Crystal record: AlNbO4 (P2/c)

AlNbO4 was derived from YNbO4 (Pc; itself made from ZrO2 by substitution) by replacing Y by Al.

VASP relaxed the cell in PBEsol, with PBE PAW potentials (O, Al, Nb_sv), a 520 eV cutoff, Gaussian smearing of 0.02 eV. That geometry also served for G0W0@PBE (VASP). A copy was also relaxed with the machine-learned potential SevenNet-l3i5.

Computing times, on virtual CPUs of a shared server
Method | k-points | One run
PBEsol (VASP) | 5×5×5 | not given
r2SCAN (Quantum ESPRESSO) | 5×5×5 | 8.3 min on 4 CPUs
HSE06@PBE (GPAW) | 3×3×3 | not given
G0W0@PBE (VASP) | 3×2×3 | not given
SevenNet-l3i5 | n/a | 1.4 s on 1 CPU
One run is the wall time to compute the 12-atom cell from scratch, at fixed geometry with those k-points, plus any analysis of its bands, orbitals and charges, which differs between methods.

The G0W0@PBE k-mesh misses a band edge, which was reached by a step of 0.10 eV along the PBEsol bands. In PBEsol, the conduction edge lies off the points of symmetry and was only roughly located, which at times puts the electron mass 10% or more off.

The crystal is monoclinic (P2/c). Its primitive cell in POSCAR format:
AlNbO4
1.0
4.5173 0 0.4393
0 5.443 0
-0.3194 0 4.8557
O Al Nb
8 2 2
Direct
0.0171 0.1175 0.0865
0.0171 0.8825 0.5865
0.4829 0.8825 0.9135
0.5269 0.6108 0.429
0.4829 0.1175 0.4135
0.5269 0.3892 0.929
0.9731 0.3892 0.571
0.9731 0.6108 0.071
0.75 0.6568 0.75
0.75 0.3432 0.25
0.25 0.1872 0.75
0.25 0.8128 0.25

Band gap (eV): PBEsol gives 3.22, G0W0@PBE gives 4.88
Formation energy (eV/atom): PBEsol gives −2.936, SevenNet-l3i5 gives −2.732
Volume per atom (Å³): PBEsol gives 10.01, SevenNet-l3i5 gives 10.42
Mean static permittivity: PBEsol gives 22.6
Bulk modulus (GPa): PBEsol gives 211, SevenNet-l3i5 gives 195
Harmonic-mean electron mass (m_e): PBEsol gives 1.323

In PBEsol the gap is indirect; the valence edge is mainly O p; the conduction edge is mainly Nb d and O p.

A sample of this composition has been made, with a cell that fits C2/m (Powder Diffraction, 1991).

At 0 K, PBEsol finds no imaginary vibration at the zone centre.